Relaxed structures: W2MoReSeS7

In a sheet of W2MoReSeS7, every W atom was replaced by Ti, V or Nb. Each began in the structure of W2MoReSeS7, and the atoms and the in-plane lattice relaxed within its symmetry.

A sheet of Ti2MoReSeS7, relaxed in PBEsol:
12
Lattice="3.2066 0 0 0 11.1546 0 0 0 16.2498" pbc="T T F"
S 0 1.833 6.522
S 1.603 10.163 6.523
S 1.603 4.748 6.557
S 0 7.452 6.567
Ti 1.603 2.805 8.012
Ti 0 11.044 8.046
Re 0 5.641 8.074
Mo 1.603 8.334 8.093
S 0 1.854 9.529
S 1.603 4.69 9.552
S 1.603 10.215 9.601
Se 0 7.443 9.8

A sheet of V2MoReSeS7, spin-polarized, relaxed in PBEsol:
12
Lattice="3.1214 0 0 0 10.8101 0 0 0 16.2327" pbc="T T F"
S 1.561 4.49 6.529
S 0 7.193 6.521
S 1.561 9.934 6.534
S 0 1.802 6.56
V 1.561 2.739 8.026
V 0 10.782 8.035
Re 0 5.407 8.068
Mo 1.561 8.104 8.073
S 0 1.807 9.494
S 1.561 4.439 9.574
S 1.561 9.978 9.556
Se 0 7.193 9.807

A sheet of Nb2MoReSeS7, relaxed in PBEsol:
12
Lattice="3.2315 0 0 0 11.1353 0 0 0 16.3009" pbc="T T F"
S 0 1.853 6.488
S 1.616 10.114 6.515
S 1.616 4.75 6.567
S 0 7.416 6.589
Nb 1.616 2.812 8.054
Re 0 5.616 8.104
Mo 1.616 8.32 8.11
Nb 0 11.077 8.061
S 0 1.858 9.623
S 1.616 4.693 9.605
S 1.616 10.167 9.639
Se 0 7.414 9.816

A sheet of V2MoReSeS7, held on the lattice of W2MoReSeS7, spin-polarized, relaxed in PBEsol:
12
Lattice="3.1777 0 0 0 10.9112 0 0 0 16.2231" pbc="T T F"
S 0 1.818 6.618
S 1.589 4.536 6.591
S 0 7.262 6.585
S 1.589 10.026 6.593
V 1.589 2.761 8.073
Re 0 5.457 8.115
Mo 1.589 8.179 8.119
V 0 10.88 8.082
S 0 1.823 9.53
S 1.589 4.486 9.605
S 1.589 10.07 9.59
Se 0 7.262 9.837
